Relaxed structures: BaNiS2

The amount of Al in BaNiS2 was varied, by putting it in place of one Ni atom in cells of 32 and 16 atoms. In each cell the atoms and the lattice relaxed.

BaNiS2 (P4/nmm), relaxed in r2SCAN (VASP):
{"group": "P4/nmm", "origin": 2, "cell": {"a": 4.403, "c": 8.913}, "sites": [["Ba", "2c", 0.25, 0.25, 0.1972], ["Ni", "2c", 0.25, 0.25, 0.5831], ["S", "2b", 0.25, 0.75, 0.5], ["S", "2c", 0.25, 0.25, 0.8416]]}

Al substituting for Ni in BaNiS2 (P4/nmm), 12.5% Al, spin-polarized, relaxed in PBEsol (VASP):
{"group": "I4mm", "cell": {"a": 8.743, "c": 17.558}, "sites": [["Al", "2a", 0, 0, 0.2051], ["Ba", "2a", 0, 0, 0.403], ["Ba", "2a", 0, 0, 0.8967], ["Ba", "4b", 0, 0.5, 0.4003], ["Ba", "8c", 0.2451, 0.2451, 0.5992], ["Ni", "2a", 0, 0, 0.7064], ["Ni", "4b", 0, 0.5, 0.2063], ["Ni", "8c", 0.2472, 0.2472, 0.7932], ["S", "2a", 0, 0, 0.079], ["S", "2a", 0, 0, 0.5765], ["S", "4b", 0, 0.5, 0.0771], ["S", "8c", 0.2489, 0.2489, 0.9229], ["S", "8d", 0, 0.2476, 0.7485], ["S", "8d", 0, 0.2558, 0.2527]]}

Al substituting for Ni in BaNiS2 (P4/nmm), 25% Al, spin-polarized, relaxed in PBEsol (VASP):
16
Lattice="-4.4025 4.4025 0 -4.4025 -4.4025 0 4.4025 0 8.8104" pbc="T T T"
S -2.201 0 1.345
S -6.604 0 1.388
Ba -4.403 -2.201 1.726
Ba -4.403 2.201 1.726
Al -6.604 0 3.624
Ni -2.201 0 3.61
S -2.201 -2.167 4.429
S -4.369 0 4.429
S -0.034 0 4.429
S -2.201 2.167 4.429
Ni 0 -2.201 5.163
Ni 0 2.201 5.163
Ba -2.201 0 6.965
Ba 2.201 0 7.132
S 0 -2.201 7.463
S 0 2.201 7.463

Al substituting for Ni in BaNiS2 (P4/nmm), 25% Al, spin-polarized, relaxed in r2SCAN (VASP) (doubtful):
16
Lattice="-4.5167 4.5167 0 -4.5167 -4.5167 0 4.5167 0 8.9278" pbc="T T T"
S -2.258 0 1.374
S -6.775 0 1.472
Ba -4.517 -2.258 1.723
Ba -4.517 2.258 1.723
Al -6.775 0 3.715
Ni -2.258 0 3.657
S -2.258 -2.271 4.487
S -4.529 0 4.487
S 0.012 0 4.487
S -2.258 2.271 4.487
Ni 0 -2.258 5.199
Ni 0 2.258 5.199
Ba -2.258 0 7.082
Ba 2.258 0 7.24
S 0 -2.258 7.545
S 0 2.258 7.545
